Orthorhombic Ti8SiGeC4S2 from first principles

This crystal was derived from Ti4SiC2S (P-6m2) by replacing 50% of the Si by Ge in an ordered pattern.

Method
VASP relaxed the cell in r2SCAN, with PBE PAW potentials (C, Si, S, Ti_sv, Ge_d), a 520 eV cutoff, Gaussian smearing of 0.1 eV. A copy was also relaxed with PBEsol (VASP) and the machine-learned potential SevenNet-l3i5.

Computing times, on virtual CPUs of a shared AMD EPYC server
Method | k-points | One run
r2SCAN (VASP) | 9×9×9 | 3.7 min on 16 CPUs
PBEsol (VASP) | 9×9×9 | 3.7 min on 12 CPUs
SevenNet-l3i5 | n/a | under 1 s on 1 CPU
One run is the wall time to compute the 16-atom cell from scratch, at fixed geometry with those k-points, plus any analysis of its bands, orbitals and charges, which differs between methods.

The formation energy's elemental references include diamond-cubic C and the S8 molecule. The density of states is a broadened average over interpolated bands, and can be 20% or more from the value at the Fermi level itself. The k-mesh alone can make changes of about 3% in the density of states, so its trend here is hardly resolved.

Structure
Orthorhombic, Imm2 (No. 44), with a = 3.134 Å, b = 24.088 Å, c = 5.438 Å
C 4d (0, 0.1316, 0.334), 4d (0, 0.3688, 0.333)
Ge 2a (0, 0, 0.003)
Si 2b (1/2, 0, 0.496)
S 4d (0, 0.2500, 0.667)
Ti 4d (0, 0.1793, 0.000), 4d (0, 0.3206, 0.000), 4d (0, 0.4152, 0.668), 4d (0, 0.0841, 0.665)

Properties
Formation energy (eV/atom): r2SCAN gives −1.170, PBEsol gives −1.135, SevenNet-l3i5 gives −1.105
Volume per atom (Å³): r2SCAN gives 12.83, PBEsol gives 12.47, SevenNet-l3i5 gives 12.78
Bulk modulus (GPa): SevenNet-l3i5 gives 155
Density of states within 0.4 eV of E_F (states/eV per atom): r2SCAN gives 0.37, PBEsol gives 0.35

It has no band gap in r2SCAN, and the states at the Fermi level are mainly Ti d.

Stability
At 0 K, SevenNet-l3i5 finds no imaginary vibration in a supercell of 64 atoms.